Relaxed structures: La2Fe17

In La2Fe17, every Fe atom was replaced by Mn, Co, Ni or Zn. Each began in the structure of La2Fe17, and the atoms and the lattice relaxed within its symmetry.

La2Zn17 (R-3m), relaxed in PBEsol:
{"group": "R-3m", "cell": {"a": 8.955, "c": 13.066}, "sites": [["La", "6c", 0, 0, 0.3372], ["Zn", "6c", 0, 0, 0.0983], ["Zn", "9d", 0, 0.5, 0.5], ["Zn", "18f", 0, 0.2899, 0], ["Zn", "18h", 0.0051, 0.5025, 0.1543]]}

La2Ni17 (R-3m), held on the lattice of La2Fe17, spin-polarized, relaxed in PBEsol:
{"group": "R-3m", "cell": {"a": 8.355, "c": 12.17}, "sites": [["La", "6c", 0, 0, 0.3404], ["Ni", "6c", 0, 0, 0.0976], ["Ni", "9d", 0, 0.5, 0.5], ["Ni", "18f", 0, 0.2864, 0], ["Ni", "18h", 0.0049, 0.5025, 0.8436]]}
